Relaxed structures: Nb4Ir3Pt

Hydrostatic pressure was applied to Nb4Ir3Pt. The atoms and the lattice relaxed at each pressure.

Nb4Ir3Pt (P2/m), relaxed in PBEsol (VASP):
{"group": "P2/m", "cell": {"a": 4.825, "b": 2.823, "c": 9.334, "beta": 101.0}, "sites": [["Ir", "1e", 0.5, 0.5, 0], ["Ir", "2n", 0.2498, 0.5, 0.2516], ["Nb", "1a", 0, 0, 0], ["Nb", "1g", 0.5, 0, 0.5], ["Nb", "2m", 0.253, 0, 0.7546], ["Pt", "1f", 0, 0.5, 0.5]]}

Nb4Ir3Pt (P2/m), relaxed in SG4 (VASP):
{"group": "P2/m", "cell": {"a": 4.823, "b": 2.823, "c": 9.331, "beta": 101.0}, "sites": [["Ir", "1e", 0.5, 0.5, 0], ["Ir", "2n", 0.2497, 0.5, 0.2516], ["Nb", "1a", 0, 0, 0], ["Nb", "1g", 0.5, 0, 0.5], ["Nb", "2m", 0.2532, 0, 0.7545], ["Pt", "1f", 0, 0.5, 0.5]]}

Nb4Ir3Pt (P2/m), at 2.5 GPa, relaxed in r2SCAN (VASP):
{"group": "P2/m", "cell": {"a": 4.839, "b": 2.836, "c": 9.37, "beta": 101.08}, "sites": [["Ir", "1e", 0.5, 0.5, 0], ["Ir", "2n", 0.2511, 0.5, 0.252], ["Nb", "1a", 0, 0, 0], ["Nb", "1g", 0.5, 0, 0.5], ["Nb", "2m", 0.2514, 0, 0.7551], ["Pt", "1f", 0, 0.5, 0.5]]}

Nb4Ir3Pt (P2/m), at 2.5 GPa, relaxed in PBEsol (VASP):
{"group": "P2/m", "cell": {"a": 4.812, "b": 2.814, "c": 9.306, "beta": 100.96}, "sites": [["Ir", "1e", 0.5, 0.5, 0], ["Ir", "2n", 0.2496, 0.5, 0.2515], ["Nb", "1a", 0, 0, 0], ["Nb", "1g", 0.5, 0, 0.5], ["Nb", "2m", 0.2533, 0, 0.7544], ["Pt", "1f", 0, 0.5, 0.5]]}

Nb4Ir3Pt (P2/m), at 2.5 GPa, relaxed in SG4 (VASP):
{"group": "P2/m", "cell": {"a": 4.811, "b": 2.813, "c": 9.302, "beta": 100.95}, "sites": [["Ir", "1e", 0.5, 0.5, 0], ["Ir", "2n", 0.2495, 0.5, 0.2516], ["Nb", "1a", 0, 0, 0], ["Nb", "1g", 0.5, 0, 0.5], ["Nb", "2m", 0.2532, 0, 0.7543], ["Pt", "1f", 0, 0.5, 0.5]]}

Nb4Ir3Pt (P2/m), at 5 GPa, relaxed in r2SCAN (VASP):
{"group": "P2/m", "cell": {"a": 4.827, "b": 2.827, "c": 9.342, "beta": 101.04}, "sites": [["Ir", "1e", 0.5, 0.5, 0], ["Ir", "2n", 0.2506, 0.5, 0.2519], ["Nb", "1a", 0, 0, 0], ["Nb", "1g", 0.5, 0, 0.5], ["Nb", "2m", 0.252, 0, 0.7549], ["Pt", "1f", 0, 0.5, 0.5]]}

Nb4Ir3Pt (P2/m), at 5 GPa, relaxed in PBEsol (VASP):
{"group": "P2/m", "cell": {"a": 4.799, "b": 2.805, "c": 9.279, "beta": 100.93}, "sites": [["Ir", "1e", 0.5, 0.5, 0], ["Ir", "2n", 0.2494, 0.5, 0.2515], ["Nb", "1a", 0, 0, 0], ["Nb", "1g", 0.5, 0, 0.5], ["Nb", "2m", 0.2534, 0, 0.7542], ["Pt", "1f", 0, 0.5, 0.5]]}

Nb4Ir3Pt (P2/m), at 5 GPa, relaxed in SG4 (VASP):
{"group": "P2/m", "cell": {"a": 4.798, "b": 2.805, "c": 9.276, "beta": 100.93}, "sites": [["Ir", "1e", 0.5, 0.5, 0], ["Ir", "2n", 0.2492, 0.5, 0.2515], ["Nb", "1a", 0, 0, 0], ["Nb", "1g", 0.5, 0, 0.5], ["Nb", "2m", 0.2536, 0, 0.7541], ["Pt", "1f", 0, 0.5, 0.5]]}

Nb4Ir3Pt (P2/m), at 7.5 GPa, relaxed in r2SCAN (VASP):
{"group": "P2/m", "cell": {"a": 4.814, "b": 2.818, "c": 9.315, "beta": 101.01}, "sites": [["Ir", "1e", 0.5, 0.5, 0], ["Ir", "2n", 0.2499, 0.5, 0.2517], ["Nb", "1a", 0, 0, 0], ["Nb", "1g", 0.5, 0, 0.5], ["Nb", "2m", 0.2527, 0, 0.7545], ["Pt", "1f", 0, 0.5, 0.5]]}

Nb4Ir3Pt (P2/m), at 7.5 GPa, relaxed in PBEsol (VASP):
{"group": "P2/m", "cell": {"a": 4.786, "b": 2.797, "c": 9.253, "beta": 100.92}, "sites": [["Ir", "1e", 0.5, 0.5, 0], ["Ir", "2n", 0.2491, 0.5, 0.2514], ["Nb", "1a", 0, 0, 0], ["Nb", "1g", 0.5, 0, 0.5], ["Nb", "2m", 0.2536, 0, 0.7541], ["Pt", "1f", 0, 0.5, 0.5]]}

Nb4Ir3Pt (P2/m), at 7.5 GPa, relaxed in SG4 (VASP):
{"group": "P2/m", "cell": {"a": 4.786, "b": 2.797, "c": 9.25, "beta": 100.9}, "sites": [["Ir", "1e", 0.5, 0.5, 0], ["Ir", "2n", 0.2491, 0.5, 0.2514], ["Nb", "1a", 0, 0, 0], ["Nb", "1g", 0.5, 0, 0.5], ["Nb", "2m", 0.2537, 0, 0.754], ["Pt", "1f", 0, 0.5, 0.5]]}
